Relaxed structures: Hf3Si3P8

In Hf3Si3P8, one Hf atom in 6 (site 1 of 2) was replaced by Zr or Ta. All runs used one cell of 28 atoms, in which the atoms and the lattice relaxed.

Zr substituting for Hf (site 1 of 2) in Hf3Si3P8 (Imm2), 1 in 6, relaxed in LDA (GPAW):
28
Lattice="0 -7.0763 0 -7.5113 0 -0.0077 -0.0103 0 -10.0363" pbc="T T T"
Si -0.025 0 -9.546
Si -3.77 -5.41 -9.35
Si -3.77 -1.666 -9.35
P -5.336 0 -8.678
P -2.213 0 -8.664
P -5.03 -3.538 -8.619
P -2.495 -3.538 -8.627
Hf -7.519 -3.538 -8.458
P -0.008 -5.289 -6.578
P -0.008 -1.788 -6.578
Hf -5.689 0 -6.118
Hf -1.834 0 -6.108
P -3.763 -5.469 -5.618
P -3.763 -1.607 -5.618
Si -3.766 -3.538 -4.561
Si -0.011 -5.205 -4.331
Si -0.011 -1.871 -4.331
P -5.954 -3.538 -3.687
P -1.577 -3.538 -3.659
P -6.253 0 -3.614
P -1.281 0 -3.607
Hf -3.768 0 -3.438
P -3.718 -5.337 -1.559
P -3.718 -1.739 -1.559
Zr -5.58 -3.538 -1.105
Hf -1.911 -3.538 -1.093
P -0.002 -5.155 -0.579
P -0.002 -1.922 -0.579

Ta substituting for Hf (site 1 of 2) in Hf3Si3P8 (Imm2), 1 in 6, relaxed in LDA (GPAW):
28
Lattice="0 -7.0938 0 -7.4437 0 0.029 0.0383 0 -9.9068" pbc="T T T"
Si -7.359 0 -9.53
Si -3.646 -5.455 -9.254
Si -3.646 -1.638 -9.254
P -5.212 0 -8.572
P -2.061 0 -8.615
P -2.469 -3.547 -8.476
P -4.926 -3.547 -8.425
Hf -7.404 -3.547 -8.32
P -7.398 -5.288 -6.441
P -7.398 -1.806 -6.441
Hf -5.59 0 -6.008
Hf -1.774 0 -6.037
P -3.68 -5.469 -5.543
P -3.68 -1.625 -5.543
Si -3.712 -3.547 -4.454
Si -7.379 -5.203 -4.204
Si -7.379 -1.891 -4.204
P -1.523 -3.547 -3.607
P -6.123 0 -3.505
P -1.19 0 -3.527
P -5.849 -3.547 -3.421
Hf -3.653 0 -3.378
P -3.927 -5.299 -1.569
P -3.927 -1.795 -1.569
Hf -1.999 -3.547 -1.097
Ta -5.555 -3.547 -0.875
P -0.041 -5.124 -0.658
P -0.041 -1.969 -0.658
